Relaxed structures: Gd2O2Se

A uniaxial stress strained Gd2O2Se along [0001]. Positive strain is tensile. The atoms and the rest of the lattice relaxed, so that the only stress is the imposed one.

Gd2O2Se (P-3m1), -0.75% uniaxial strain along [0001], spin-polarized, relaxed in PBEsol:
{"group": "P-3m1", "cell": {"a": 3.86, "c": 6.763}, "sites": [["Gd", "2d", "1/3", "2/3", 0.289], ["O", "2d", "1/3", "2/3", 0.6263], ["Se", "1a", 0, 0, 0]]}

Gd2O2Se (P-3m1), +0.75% uniaxial strain along [0001], spin-polarized, relaxed in PBEsol:
{"group": "P-3m1", "cell": {"a": 3.844, "c": 6.865}, "sites": [["Gd", "2d", "1/3", "2/3", 0.2896], ["O", "2d", "1/3", "2/3", 0.6253], ["Se", "1a", 0, 0, 0]]}

Gd2O2Se (P-3m1), +1.5% uniaxial strain along [0001], spin-polarized, relaxed in PBEsol:
{"group": "P-3m1", "cell": {"a": 3.836, "c": 6.916}, "sites": [["Gd", "2d", "1/3", "2/3", 0.2899], ["O", "2d", "1/3", "2/3", 0.6248], ["Se", "1a", 0, 0, 0]]}

Gd2O2Se (P-3m1), +1.5% uniaxial strain along [0001], other dimensions held, spin-polarized, relaxed in PBEsol:
{"group": "P-3m1", "cell": {"a": 3.852, "c": 6.916}, "sites": [["Gd", "2d", "1/3", "2/3", 0.2902], ["O", "2d", "1/3", "2/3", 0.6248], ["Se", "1a", 0, 0, 0]]}
